Relaxed structures: InGa5N6

Biaxial strain was applied to InGa5N6 in the (001) plane. Positive strain is tensile. Indices refer to the conventional cell of the ordered crystal (Cm). On the hexagonal axes of the simpler crystal in which Ga and In aren't told apart, (001) is of the type {10-11}. The atoms and the rest of the lattice relaxed, so that the only stress is the imposed one.

InGa5N6 (Cm), -2% biaxial strain in the (001) plane, relaxed in PBE (VASP):
{"group": "Cm", "cell": {"a": 11.878, "b": 3.207, "c": 7.901, "beta": 104.84}, "sites": [["Ga", "2a", 0.1121, 0, 0.2168], ["Ga", "2a", 0.224, 0.5, 0.9463], ["Ga", "2a", 0.2805, 0.5, 0.5563], ["Ga", "2a", 0.3854, 0, 0.27], ["Ga", "2a", 0.4421, 0, 0.8952], ["In", "2a", 0.0542, 0, 0.6069], ["N", "2a", 0.0969, 0.5, 0.067], ["N", "2a", 0.168, 0.5, 0.6938], ["N", "2a", 0.2634, 0, 0.4022], ["N", "2a", 0.318, 0, 0.0188], ["N", "2a", 0.4234, 0.5, 0.7475], ["N", "2a", 0.4818, 0.5, 0.329]]}

InGa5N6 (Cm), -1% biaxial strain in the (001) plane, relaxed in PBE (VASP):
{"group": "Cm", "cell": {"a": 11.999, "b": 3.24, "c": 7.851, "beta": 104.99}, "sites": [["Ga", "2a", 0.112, 0, 0.2168], ["Ga", "2a", 0.2244, 0.5, 0.9471], ["Ga", "2a", 0.2805, 0.5, 0.556], ["Ga", "2a", 0.3859, 0, 0.2709], ["Ga", "2a", 0.4418, 0, 0.8952], ["In", "2a", 0.0549, 0, 0.6086], ["N", "2a", 0.097, 0.5, 0.067], ["N", "2a", 0.1675, 0.5, 0.6926], ["N", "2a", 0.2636, 0, 0.4021], ["N", "2a", 0.3175, 0, 0.0179], ["N", "2a", 0.4235, 0.5, 0.7476], ["N", "2a", 0.4814, 0.5, 0.3282]]}

InGa5N6 (Cm), +1% biaxial strain in the (001) plane, relaxed in PBE (VASP):
{"group": "Cm", "cell": {"a": 12.242, "b": 3.306, "c": 7.746, "beta": 105.31}, "sites": [["Ga", "2a", 0.1118, 0, 0.2168], ["Ga", "2a", 0.2251, 0.5, 0.9484], ["Ga", "2a", 0.2804, 0.5, 0.5557], ["Ga", "2a", 0.3867, 0, 0.2724], ["Ga", "2a", 0.4415, 0, 0.8954], ["In", "2a", 0.0562, 0, 0.6117], ["N", "2a", 0.0972, 0.5, 0.0673], ["N", "2a", 0.1664, 0.5, 0.6898], ["N", "2a", 0.2641, 0, 0.4023], ["N", "2a", 0.3165, 0, 0.0157], ["N", "2a", 0.4236, 0.5, 0.7479], ["N", "2a", 0.4805, 0.5, 0.3265]]}

InGa5N6 (Cm), +2% biaxial strain in the (001) plane, relaxed in PBE (VASP):
{"group": "Cm", "cell": {"a": 12.363, "b": 3.338, "c": 7.695, "beta": 105.47}, "sites": [["Ga", "2a", 0.1117, 0, 0.2169], ["Ga", "2a", 0.2254, 0.5, 0.949], ["Ga", "2a", 0.2803, 0.5, 0.5556], ["Ga", "2a", 0.387, 0, 0.2731], ["Ga", "2a", 0.4413, 0, 0.8955], ["In", "2a", 0.0568, 0, 0.6132], ["N", "2a", 0.0974, 0.5, 0.0675], ["N", "2a", 0.1658, 0.5, 0.6884], ["N", "2a", 0.2643, 0, 0.4025], ["N", "2a", 0.3161, 0, 0.0146], ["N", "2a", 0.4238, 0.5, 0.7482], ["N", "2a", 0.4801, 0.5, 0.3255]]}

InGa5N6 (Cm), +2% biaxial strain in the (001) plane, other dimensions held, relaxed in PBE (VASP):
{"group": "Cm", "cell": {"a": 12.363, "b": 3.338, "c": 7.808, "beta": 105.43}, "sites": [["Ga", "2a", 0.1116, 0, 0.2168], ["Ga", "2a", 0.2251, 0.5, 0.9483], ["Ga", "2a", 0.2803, 0.5, 0.556], ["Ga", "2a", 0.3867, 0, 0.2723], ["Ga", "2a", 0.4414, 0, 0.8952], ["In", "2a", 0.0564, 0, 0.612], ["N", "2a", 0.0973, 0.5, 0.0674], ["N", "2a", 0.1662, 0.5, 0.6896], ["N", "2a", 0.2642, 0, 0.4025], ["N", "2a", 0.3166, 0, 0.0155], ["N", "2a", 0.4238, 0.5, 0.7478], ["N", "2a", 0.4805, 0.5, 0.3267]]}
